Tetragonal Cs4SeTe from first principles

Cs4SeTe was derived from K4SeTe (P4/mmm) by replacing K by Cs.

Structure relaxed by r2SCAN in the program VASP. Also run on that structure: G0W0@r2SCAN (VASP). Relaxed separately: PBEsol (VASP) and the machine-learned potential PET-MAD-S 1.6.

Computing times, on virtual CPUs of a shared Intel Xeon server
Method | k-points | One run
r2SCAN (VASP) | 5×5×3 | 3 min on 1 CPU
PBEsol (VASP) | 5×5×3 | 67 s on 1 CPU
mTASK (VASP) | 5×5×3 | 1.9 min on 1 CPU
DD-r2SCANH (VASP) | 3×3×2 | 4.4 min on 1 CPU
HSE06 (VASP) | 3×3×2 | 4.3 min on 1 CPU
G0W0@r2SCAN (VASP) | 3×3×2 | 23 min on 16 CPUs
evGW@r2SCAN (VASP) | 2×2×1 | 11 min on 8 CPUs
PET-MAD-S 1.6 | n/a | under 1 s on 1 CPU
One run is the wall time to compute the 6-atom cell from scratch, at fixed geometry with those k-points, plus any analysis of its bands, orbitals and charges, which differs between methods. One run of DD-r2SCANH (VASP) leaves out the run for its permittivity.

The G0W0@r2SCAN gap is rough, as its basis and k-mesh aren't fully converged. Spin-orbit coupling is left out of the properties listed below, though the crystal holds Te.

Property | r2SCAN | G0W0@r2SCAN | PBEsol | PET-MAD-S 1.6
Band gap (eV) | 2.10 | 3.22 | 1.80 | n/a
Formation energy (eV/atom) | −1.257 | n/a | −1.058 | −1.273
Volume per atom (Å³) | 55.04 | n/a | 52.09 | 54.70
Mean static permittivity | n/a | n/a | 6.5 | n/a
Bulk modulus (GPa) | n/a | n/a | 12 | 12
Harmonic-mean electron mass (m_e) | 0.343 | n/a | 0.320 | n/a

In r2SCAN the gap is nearly direct; the valence edge is mainly Se p; the conduction edge is mainly Cs s and Te s. evGW@r2SCAN tends to overestimate gaps. The self-consistent evGW@r2SCAN in the program VASP gives a band gap of 3.73 eV. mTASK in the program VASP disagrees on the harmonic-mean electron mass, giving 0.688 m_e.

At 0 K, r2SCAN finds no imaginary vibration at the zone centre.

{"space_group": "P4/mmm (No. 123)", "abc_angstrom": [6.14, 6.14, 8.759], "angles": [90, 90, 90], "sites": [["Cs", "4i", 0, 0.5, 0.2628], ["Se", "1d", 0.5, 0.5, 0.5], ["Te", "1a", 0, 0, 0]]}